Relaxed structures: NiSi

Biaxial strain was applied to NiSi in the (001) plane. Positive strain is tensile. The atoms and the rest of the lattice relaxed, so that the only stress is the imposed one.

NiSi (P213), -1% biaxial strain in the (001) plane, relaxed in PBE (GPAW):
{"group": "P2_12_12_1", "cell": {"a": 4.478, "b": 4.478, "c": 4.592}, "sites": [["Ni", "4a", 0.1441, 0.1525, 0.1502], ["Si", "4a", 0.15, 0.3433, 0.6539]]}

NiSi (P213), +1% biaxial strain in the (001) plane, relaxed in PBE (GPAW):
{"group": "P2_12_12_1", "cell": {"a": 4.457, "b": 4.568, "c": 4.568}, "sites": [["Ni", "4a", 0.1461, 0.1545, 0.1458], ["Si", "4a", 0.1522, 0.3424, 0.651]]}

NiSi (P213), +2% biaxial strain in the (001) plane, relaxed in PBE (GPAW) (doubtful):
{"group": "P2_12_12_1", "cell": {"a": 4.39, "b": 4.613, "c": 4.613}, "sites": [["Ni", "4a", 0.1392, 0.1647, 0.1453], ["Si", "4a", 0.1473, 0.3371, 0.6484]]}

NiSi (P213), +2% biaxial strain in the (001) plane, other dimensions held, relaxed in PBE (GPAW):
{"group": "P2_12_12_1", "cell": {"a": 4.523, "b": 4.613, "c": 4.613}, "sites": [["Ni", "4a", 0.1452, 0.1524, 0.1456], ["Si", "4a", 0.1526, 0.3428, 0.6522]]}
